Tetragonal Cr8B3C from first principles

This crystal was modelled from Cr2B (I4/mcm) by replacing 25% of the B by C in an ordered pattern.

Method
r2SCAN: meta-GGA DFT (VASP), gave the structure
PBEsol: plane-wave DFT (VASP), relaxed for itself
SevenNet-l3i5: machine-learned potential, relaxed for itself
r2SCAN-L: meta-GGA DFT (VASP), relaxed for itself

Computing times, on virtual CPUs of a shared Intel Xeon server
Method | k-points | One run
r2SCAN (VASP) | 7×6×6 | 3.2 min on 1 CPU
PBEsol (VASP) | 7×6×6 | 2.1 min on 1 CPU
TPSS (VASP) | 7×6×6 | 3.5 min on 1 CPU
r2SCAN-L (VASP) | 7×6×6 | 2.6 min on 1 CPU
SevenNet-l3i5 | n/a | under 1 s on 1 CPU
One run is the wall time to compute the 12-atom cell from scratch, at fixed geometry with those k-points, plus any analysis of its bands, orbitals and charges, which differs between methods.

The properties listed below are for a state with no moment on Cr. The formation energy's elemental references include diamond-cubic C. r2SCAN-L is an orbital-free form of r2SCAN, which takes the density's Laplacian in place of the kinetic energy density. The density of states is a broadened average over interpolated bands, and can be 20% or more from the value at the Fermi level itself. A review of the runs doubts the formation energy from r2SCAN (VASP), as the reference from which the result counts may be unsound.

Properties
Property | r2SCAN | PBEsol | SevenNet-l3i5 | r2SCAN-L
Formation energy (eV/atom) | −0.093 | −0.330 | −0.355 | −0.203
Volume per atom (Å³) | 9.10 | 9.00 | 9.33 | 9.13
Bulk modulus (GPa) | n/a | n/a | 287 | n/a
Density of states within 0.4 eV of E_F (states/eV per atom) | 0.77 | 0.84 | n/a | 0.84

It has no band gap in r2SCAN, and the states at the Fermi level are mainly Cr d.

Stability
At 0 K, SevenNet-l3i5 finds it unstable, with imaginary vibration at the zone centre (down to 334i cm⁻¹). Its r2SCAN energy of mixing from Cr2B and Cr2C in the I4/mcm structure is −5 meV/atom.

Structure
The crystal is tetragonal (P422). Its primitive cell in extended XYZ format, in Å:
12
Lattice="0 0 -4.2447 0 5.0715 0 5.0715 0 0" pbc="T T T"
C 0 0 -3.184
B 2.536 2.536 -1.061
B 0 0 -1.061
B 2.536 2.536 -3.184
Cr 0.832 3.392 -4.236
Cr 3.392 0.832 -2.131
Cr 1.679 4.24 -2.131
Cr 4.24 1.679 -4.236
Cr 1.679 0.832 -4.236
Cr 4.24 3.392 -2.131
Cr 0.832 1.679 -2.131
Cr 3.392 4.24 -4.236